Trigonal PtAlO2 from first principles

PtAlO2 was built from PdGaO2 (R-3m) by replacing Ga by Al, then replacing Pd by Pt.

Structure relaxed by r2SCAN in our DFT code. Relaxed separately: the hybrid HSE06 (our DFT code) and PBEsol (our DFT code).

Computing times, on virtual CPUs of a shared AMD EPYC server
Method | k-points | One run
r2SCAN (our DFT code) | 14×14×14 | 40 s on 1 CPU
r2SCAN (VASP) | 14×14×14 | not given
PBEsol (our DFT code) | 14×14×14 | 29 s on 1 CPU
r2SCAN (our DFT code, second run) | 14×14×14 | 60 s on 1 CPU
HSE06 (our DFT code) | 13×13×13 | 23 s on 8 CPUs
RPA@r2SCAN (VASP) | n/a | not given
One run is the wall time to compute the 4-atom cell from scratch, at fixed geometry with those k-points, plus any analysis of its bands, orbitals and charges, which differs between methods. The RPA's time for a cell covers about twenty starts of its program, on the primitive cell and several k-meshes, which count as one run.

HSE06 tends to make a metal's bands too wide and its moments too large, so a GGA is often nearer to measurement. The density of states is a broadened average over interpolated bands, and can be 20% or more from the value at the Fermi level itself.

The crystal is trigonal (R-3m). Its primitive cell in POSCAR format:
PtAlO2
1.0
1.4126 2.4468 0
1.4126 -2.4468 0
-1.4126 -0.8156 -6.0019
O Al Pt
2 1 1
Direct
0.7731 0.8866 0.6597
0.2269 0.1134 0.3403
0 0.5 0.5
0 0 0

Property | Method and value
Formation energy (eV/atom) | r2SCAN gives −2.203, HSE06 gives −2.112, PBEsol gives −2.025
Volume per atom (Å³) | r2SCAN gives 10.37, HSE06 gives 10.30, PBEsol gives 10.32
Bulk modulus (GPa) | HSE06 gives 242, PBEsol gives 235
Density of states at E_F (states/eV per atom) | r2SCAN gives 0.13, HSE06 gives 0.06, PBEsol gives 0.14
Shear modulus (GPa) | HSE06 gives 128, PBEsol gives 117
Debye temperature from elasticity (K) | HSE06 gives 539, PBEsol gives 515

It has no band gap in r2SCAN, and the states at the Fermi level are mainly Pt d. It has none in HSE06 either. The machine-learned potential SevenNet-0 disagrees on the shear modulus, giving 73 GPa.

At 0 K, r2SCAN finds no imaginary vibration at the zone centre, though the machine-learned potential SevenNet-0 finds it unstable, with imaginary vibration in a supercell of 16 atoms (down to 33i cm⁻¹). The RPA's numerical error is about 5 meV per atom in a crystal with a clear gap and 15 in one without, or at times three times that, so it doesn't resolve smaller differences. In RPA@r2SCAN (VASP), at the r2SCAN geometry, this crystal's formation energy from the elements is −2.199 eV/atom.